Relaxed structures: CdSiP2

Hydrostatic pressure was applied to CdSiP2. The atoms and the lattice relaxed at each pressure.

CdSiP2 (I-42d), at 0.5 GPa, relaxed in r2SCAN (VASP):
{"group": "I-42d", "cell": {"a": 5.683, "c": 10.449}, "sites": [["Cd", "4a", 0, 0, 0], ["P", "8d", 0.2032, 0.75, 0.625], ["Si", "4b", 0, 0, 0.5]]}

CdSiP2 (I-42d), at 0.5 GPa, relaxed in PBEsol (Quantum ESPRESSO):
{"group": "I-42d", "cell": {"a": 5.637, "c": 10.479}, "sites": [["Cd", "4a", 0, 0, 0], ["P", "8d", 0.2069, 0.75, 0.625], ["Si", "4b", 0, 0, 0.5]]}

CdSiP2 (I-42d), at 1 GPa, relaxed in r2SCAN (VASP):
{"group": "I-42d", "cell": {"a": 5.673, "c": 10.426}, "sites": [["Cd", "4a", 0, 0, 0], ["P", "8d", 0.2033, 0.75, 0.625], ["Si", "4b", 0, 0, 0.5]]}

CdSiP2 (I-42d), at 1 GPa, relaxed in PBEsol (Quantum ESPRESSO):
{"group": "I-42d", "cell": {"a": 5.627, "c": 10.456}, "sites": [["Cd", "4a", 0, 0, 0], ["P", "8d", 0.2071, 0.75, 0.625], ["Si", "4b", 0, 0, 0.5]]}

CdSiP2 (I-42d), at 2 GPa, relaxed in r2SCAN (VASP):
{"group": "I-42d", "cell": {"a": 5.653, "c": 10.382}, "sites": [["Cd", "4a", 0, 0, 0], ["P", "8d", 0.2036, 0.75, 0.625], ["Si", "4b", 0, 0, 0.5]]}

CdSiP2 (I-42d), at 2 GPa, relaxed in PBEsol (Quantum ESPRESSO):
{"group": "I-42d", "cell": {"a": 5.608, "c": 10.411}, "sites": [["Cd", "4a", 0, 0, 0], ["P", "8d", 0.2073, 0.75, 0.625], ["Si", "4b", 0, 0, 0.5]]}
